Orthorhombic Fe3CoPtNi from first principles

The starting structure is that of CoFe (Pm-3m), with 1/3 of the Co replaced by Ni and 1/3 of the Co replaced by Pt in one ordered arrangement.

Method
PBE: plane-wave DFT, gave the structure
MACE-MPA-0: machine-learned potential, relaxed for itself
r2SCAN: meta-GGA DFT, at the PBE geometry

Computing times, on virtual CPUs of a shared Intel Xeon (Granite Rapids) server
Method | k-points | One run
PBE | 10×10×10 | 65 s on 12 CPUs
r2SCAN | 10×10×10 | 2.5 min on 6 CPUs
MACE-MPA-0 | n/a | under 1 s on 1 CPU
One run is the wall time to compute the 6-atom cell from scratch, at fixed geometry with those k-points, plus any analysis of its bands, orbitals and charges, which differs between methods.

The density of states is a broadened average over interpolated bands, and can be 20% or more from the value at the Fermi level itself. The spins were started parallel, and another order may lie lower.

Structure
The crystal is orthorhombic (Amm2). Its primitive cell in POSCAR format:
Fe3CoPtNi
1.0
3.6257 0 0
0 1.8573 5.4671
0 -1.8573 5.4671
Fe Co Ni Pt
3 1 1 1
Direct
0 0.9932 0.9932
0 0.6677 0.6677
0 0.3389 0.3389
0.5 0.8378 0.8378
0.5 0.4969 0.4969
0.5 0.1655 0.1655

Properties
Property | Method and value
Formation energy (eV/atom) | PBE gives −0.084, MACE-MPA-0 gives −0.083
Spin moment per atom (μB) | PBE gives 1.77, r2SCAN gives 1.93
Volume per atom (Å³) | PBE gives 12.27, MACE-MPA-0 gives 12.42
Bulk modulus (GPa) | MACE-MPA-0 gives 178
Density of states at E_F (states/eV per atom) | PBE gives 0.90, r2SCAN gives 0.87

It has no band gap in PBE, and the states at the Fermi level are mainly Fe d and Co d.

Stability
At 0 K, MACE-MPA-0 finds no imaginary vibration in a supercell of 48 atoms.